Computed properties of K2CuBr (Cmcm)

K2CuBr was modelled from K2AuBr (Cmcm) by replacing Au by Cu.

Structure relaxed by r2SCAN in our DFT code. Relaxed separately: PBEsol (our DFT code) and the machine-learned potential SevenNet-0.

Computing times, on virtual CPUs of a shared AMD EPYC server
Method | k-points | One run
r2SCAN (our DFT code) | 8×8×8 | 3.1 min on 1 CPU
PBEsol (our DFT code) | 8×8×8 | 1.7 min on 1 CPU
HSE06 (VASP) | 4×4×4 | not given
SevenNet-0 | n/a | under 1 s on 1 CPU
One run is the wall time to compute the 8-atom cell from scratch, at fixed geometry with those k-points, plus any analysis of its bands, orbitals and charges, which differs between methods.

The formation energy's elemental references include the Br2 molecule.

The crystal is orthorhombic (Cmcm). Its primitive cell in fractional coordinates:
a, b, c = 4.807, 4.427, 13.404 Å; α, β, γ = 90°, 79.67°, 90°
K 0.0656 0.75 0.8689
K 0.9344 0.25 0.1311
K 0.3154 0.75 0.3692
K 0.6846 0.25 0.6308
Br 0.19 0.75 0.62
Br 0.81 0.25 0.38
Cu 0.4836 0.75 0.0329
Cu 0.5164 0.25 0.9671

At 0 K, r2SCAN finds no imaginary vibration at the zone centre.

Property | Method and value
Formation energy (eV/atom) | r2SCAN gives −0.824, PBEsol gives −0.688, SevenNet-0 gives −0.835
Volume per atom (Å³) | r2SCAN gives 35.08, PBEsol gives 34.18, SevenNet-0 gives 39.35
Bulk modulus (GPa) | PBEsol gives 12, SevenNet-0 gives 12
Shear modulus (GPa) | PBEsol gives 7, SevenNet-0 gives 9
Debye temperature from elasticity (K) | PBEsol gives 169, SevenNet-0 gives 194
Highest TO phonon at Γ (cm⁻¹) | r2SCAN gives 232, PBEsol gives 244, SevenNet-0 gives 246

It has no band gap in r2SCAN.